Computed properties of SrCaMg4Al2Sn2 (Amm2)

SrCaMg4Al2Sn2 was derived from SrMg2GaSn (I4mm) by replacing 50% of the Sr by Ca in an ordered pattern, then replacing Ga by Al.

How was it computed?
Structure relaxed by r2SCAN in our DFT code. Relaxed separately: PBEsol (our DFT code) and the machine-learned potential PET-MAD-S 1.6.

Computing times, on virtual CPUs of a shared AMD EPYC server
Method | k-points | One run
r2SCAN (our DFT code) | 5×5×5 | 75 s on 1 CPU
PBEsol (our DFT code) | 5×5×5 | 36 s on 1 CPU
r2SCAN+D3(BJ) (VASP) | 5×5×5 | not given
HSE06 (our DFT code) | 5×5×5 | 76 s on 4 CPUs
HSE12 (our DFT code) | 5×5×5 | 86 s on 4 CPUs
PET-MAD-S 1.6 | n/a | under 1 s on 1 CPU
One run is the wall time to compute the 10-atom cell from scratch, at fixed geometry with those k-points, plus any analysis of its bands, orbitals and charges, which differs between methods.

The density of states is a broadened average over interpolated bands, and can be 20% or more from the value at the Fermi level itself.

Where are the atoms?
The crystal is orthorhombic (Amm2). Its primitive cell in JSON:
{"lattice_angstrom": [[4.5948, 4.5948, 0.0], [4.5909, -4.5909, 0.0], [-2.2974, -2.2974, -6.1569]], "species": ["Mg", "Mg", "Mg", "Mg", "Al", "Al", "Ca", "Sr", "Sn", "Sn"], "fractional": [[0.505, 0.2496, 0.51], [0.005, 0.7504, 0.51], [0.005, 0.2496, 0.51], [0.505, 0.7504, 0.51], [0.8917, 0.5, 0.7834], [0.3917, 0.0, 0.7834], [0.0015, 0.0, 0.003], [0.5019, 0.5, 0.0038], [0.6085, 0.0, 0.2171], [0.1083, 0.5, 0.2166]]}

What does the calculation predict?
Property | r2SCAN | PBEsol | PET-MAD-S 1.6
Formation energy (eV/atom) | −0.344 | −0.309 | −0.324
Volume per atom (Å³) | 25.97 | 25.43 | 26.04
Bulk modulus (GPa) | n/a | 44 | 40
Density of states at E_F (states/eV per atom) | 0.25 | 0.28 | n/a

It has no band gap in r2SCAN, and the states at the Fermi level are mainly Al p and Sn p. It has none in HSE06 or HSE12 either. Local-orbital PBEsol in the program CP2K has no result, as it failed a test of convergence.

What is known of its stability?
At 0 K, r2SCAN finds no imaginary vibration at the zone centre.